Computed properties of CoAl3 (P63/mmc)

The starting structure is a calculated one from the Alexandria database (agm002133842).

The geometry is from r2SCAN (our DFT code, 500 eV cutoff) under symmetry constraints. Values from the hybrid HSE06 (our DFT code), PBEsol (our DFT code) and the machine-learned potential PET-OMat-S follow a separate relaxation.

Computing times, on virtual CPUs of a shared AMD EPYC server
Method | k-points | One run
r2SCAN (our DFT code) | 11×11×5 | 28 s on 1 CPU
r2SCAN (VASP) | 11×11×5 | not given
PBEsol (our DFT code) | 11×11×5 | 12 s on 1 CPU
r2SCAN+rVV10 (our DFT code) | 11×11×5 | 16 s on 1 CPU
MS-B86bl (VASP) | 11×11×5 | not given
HSE06 (our DFT code) | 9×9×4 | 34 s on 4 CPUs
PET-OMat-S | n/a | under 1 s on 1 CPU
PBEsol+DMFT (w2dynamics) | 12×12×6 | not given
One run is the wall time to compute the 8-atom cell from scratch, at fixed geometry with those k-points, plus any analysis of its bands, orbitals and charges, which differs between methods. DMFT's k-points and times are for primitive cells, which can have fewer atoms, and one run covers its bands and all the iterations of its loop.

The properties listed below are for a state with no moment on Co. HSE06 tends to make a metal's bands too wide and its moments too large, so a GGA is often nearer to measurement. The density of states is a broadened average over interpolated bands, and can be 20% or more from the value at the Fermi level itself.

The crystal is hexagonal (P63/mmc). Its primitive cell in fractional coordinates:
a, b, c = 4.116, 4.116, 7.5 Å; α, β, γ = 90°, 90°, 120°
Al 0 0 0.25
Al 0 0 0.75
Al 0.3333 0.6667 0.5773
Al 0.6667 0.3333 0.4227
Al 0.6667 0.3333 0.0773
Al 0.3333 0.6667 0.9227
Co 0.3333 0.6667 0.25
Co 0.6667 0.3333 0.75

Property | r2SCAN | HSE06 | PBEsol | PET-OMat-S
Formation energy (eV/atom) | −0.378 | −0.306 | −0.410 | −0.404
Volume per atom (Å³) | 13.75 | 13.63 | 13.75 | 14.15
Bulk modulus (GPa) | n/a | 143 | 136 | 124
Density of states at E_F (states/eV per atom) | 0.17 | 0.14 | 0.20 | n/a
Shear modulus (GPa) | n/a | 76 | 69 | 54
Debye temperature from elasticity (K) | n/a | 587 | 561 | 501
Highest phonon at Γ (cm⁻¹) | n/a | 409 | 401 | 385

It has no band gap in r2SCAN. It has none in HSE06 either. The force field EAM disagrees on the volume per atom, giving 16.35 Å³. Dynamical mean-field theory (PBEsol+DMFT in w2dynamics; U = 7.3 eV and J = 0.88 eV on Co d) describes the paramagnet at 600 K. Such results depend on U and J. The paramagnet is a Fermi liquid. It has a mass enhancement of 1.1 and no large unscreened d moment.

At 0 K, PBEsol finds an imaginary vibration in a supercell of 800 atoms, which may only come from too few k-points, though HSE06 finds no imaginary vibration at the zone centre.